Relaxed structures: SiC3

In SiC3, every Si atom was replaced by Ge or Sn. Each began in the structure of SiC3, and the atoms and the lattice relaxed within its symmetry.

SiC3 (P-6m2), unstable to distortion according to a learned potential, relaxed in PBE+D3(BJ) (GPAW):
{"group": "P-6m2", "cell": {"a": 2.835, "c": 7.09}, "sites": [["C", "1a", 0, 0, 0], ["C", "1b", 0, 0, 0.5], ["C", "1c", "1/3", "2/3", 0], ["Si", "1f", "2/3", "1/3", 0.5]]}

GeC3 (P-6m2), unstable to distortion according to a learned potential, relaxed in PBE+D3(BJ) (GPAW) (doubtful):
{"group": "P-6m2", "cell": {"a": 2.957, "c": 7.05}, "sites": [["C", "1a", 0, 0, 0], ["C", "1b", 0, 0, 0.5], ["C", "1c", "1/3", "2/3", 0], ["Ge", "1f", "2/3", "1/3", 0.5]]}

SnC3 (P-6m2), unstable to distortion according to a learned potential, relaxed in PBE+D3(BJ) (GPAW):
{"group": "P-6m2", "cell": {"a": 3.239, "c": 6.855}, "sites": [["C", "1a", 0, 0, 0], ["C", "1b", 0, 0, 0.5], ["C", "1c", "1/3", "2/3", 0], ["Sn", "1f", "2/3", "1/3", 0.5]]}

GeC3 (P-6m2), held on the lattice of SiC3, relaxed in PBE+D3(BJ) (GPAW):
{"group": "P-6m2", "cell": {"a": 2.835, "c": 7.09}, "sites": [["C", "1a", 0, 0, 0], ["C", "1b", 0, 0, 0.5], ["C", "1c", "1/3", "2/3", 0], ["Ge", "1f", "2/3", "1/3", 0.5]]}
